Computed properties of Ti2FeIr2PdZnGa (I212121)

Ti2FeIr2PdZnGa was built from Ti2FeIr2PdAl2 (P-4m2) by replacing Al by Zn, then replacing 50% of the Zn by Ga in an ordered pattern.

How was it computed?
r2SCAN: meta-GGA DFT (our DFT code), gave the structure
HSE06: hybrid DFT (our DFT code), at the r2SCAN geometry

Computing times, on virtual CPUs of a shared AMD EPYC server
Method | k-points | One run
r2SCAN (our DFT code) | 5×5×5 | 2.5 min on 4 CPUs
r2SCAN (VASP) | 5×5×5 | not given
v2-sregTM (VASP) | 5×5×5 | not given
r2SCAN (our DFT code, second run) | 5×5×5 | 2.5 min on 2 CPUs
HISS (our DFT code) | 5×5×5 | 3.5 min on 16 CPUs
HSE06 (our DFT code) | 5×5×5 | 3 min on 16 CPUs
One run is the wall time to compute the 16-atom cell from scratch, at fixed geometry with those k-points, plus any analysis of its bands, orbitals and charges, which differs between methods.

r2SCAN tends to overstate a metal's moments. HSE06 tends to make a metal's bands too wide and its moments too large, so a GGA is often nearer to measurement. The density of states is a broadened average over interpolated bands, and can be 20% or more from the value at the Fermi level itself. The spins were started parallel, and another order may lie lower.

Where are the atoms?
The crystal is orthorhombic (I212121). Its primitive cell in POSCAR format:
Ti2FeIr2PdZnGa
1.0
-4.143 4.143 0
-4.1435 -4.1435 0
4.1432 0.0003 6.4733
Ga Zn Ti Fe Pd Ir
2 2 4 2 2 4
Direct
0.6284 0.1284 0.7569
0.8716 0.8716 0.2431
0.1283 0.6283 0.7566
0.3717 0.3717 0.2434
0.368 0.868 0.236
0.8676 0.3676 0.2352
0.132 0.132 0.764
0.6324 0.6324 0.7648
0.9995 0 0
0.5005 0.5 0
0.25 0.7474 0.5
0.75 0.2526 0.5
0.999 0.5 0
0.501 0 0
0.25 0.2476 0.5
0.75 0.7524 0.5

What does the calculation predict?
Property | Method and value
Formation energy (eV/atom) | r2SCAN gives −0.638
Spin moment per atom (μB) | r2SCAN gives 0.06, HSE06 gives 0.24
Volume per atom (Å³) | r2SCAN gives 13.89
Density of states within 0.4 eV of E_F (states/eV per atom) | r2SCAN gives 0.38, HSE06 gives 0.32

It has no band gap in r2SCAN. It has none in HISS or HSE06 either.

What is known of its stability?
At 0 K, the machine-learned potential MACE-MPA-0 finds no imaginary vibration in a supercell of 64 atoms. Its r2SCAN energy of mixing from Ti2FeIr2PdZn2 and Ti2FeIr2PdGa2 in the P-4m2 structure is −19 meV/atom.